Orthorhombic Ba2AlVO6 from first principles

Ba2AlVO6 was built from Ba2FeVO6 (Pmm2; itself made from BaTiO3 by substitution) by replacing Fe by Al.

How was it computed?
The DFT code relaxed the cell in PBEsol, with the DFT code's soft PAW datasets, plane waves to 420 eV, Gaussian smearing of 0.1 eV. That geometry also served for the hybrid HSE06. A copy was also relaxed with the machine-learned potential PET-OMat-S.

Computing times, on virtual CPUs of a shared Intel Xeon (Granite Rapids) server
Method | k-points | One run
PBEsol | 9×4×9 | 40 s on 1 CPU
r2SCAN | 9×4×9 | 1.7 min on 1 CPU
HSE06 | 5×3×5 | 2.8 min on 2 CPUs
PET-OMat-S | n/a | under 1 s on 1 CPU
One run is the wall time to compute the 10-atom cell from scratch, at fixed geometry with those k-points, plus any analysis of its bands, orbitals and charges, which differs between methods.

A machine-learned potential finds that this structure, once disturbed, distorts and gains at least 10 meV per atom. The HSE06 k-mesh misses a band edge, which was reached by a step of 0.23 eV along the PBEsol bands.

Where are the atoms?
data_Ba2AlVO6
_symmetry_space_group_name_H-M 'Pmm2'
_symmetry_Int_Tables_number 25
_cell_length_a 3.838
_cell_length_b 7.804
_cell_length_c 4.024
_cell_angle_alpha 90
_cell_angle_beta 90
_cell_angle_gamma 90
loop_
_atom_site_label
_atom_site_fract_x
_atom_site_fract_y
_atom_site_fract_z
O1 0.5 0 0.9377
O2 0 0.234 0.937
O3 0 0 0.4612
O4 0.5 0.5 0.9277
O5 0 0.5 0.4324
V1 0 0 0.8808
Al1 0 0.5 0.9253
Ba1 0.5 0.2639 0.4205

Al has 6 O at 1.92 to 2.08 Å; V has 5 O at 1.69 to 1.93 Å.

What does the calculation predict?
Property | Method and value
Band gap (eV) | PBEsol gives 0.54, HSE06 gives 1.69
Formation energy (eV/atom) | PBEsol gives −2.845
Volume per atom (Å³) | PBEsol gives 12.05, PET-OMat-S gives 12.75

In PBEsol the gap is indirect; the valence edge is mainly O p; the conduction edge is mainly V d.

What is known of its stability?
At 0 K, PET-OMat-S finds it unstable, with imaginary vibration at the zone centre (down to 310i cm⁻¹).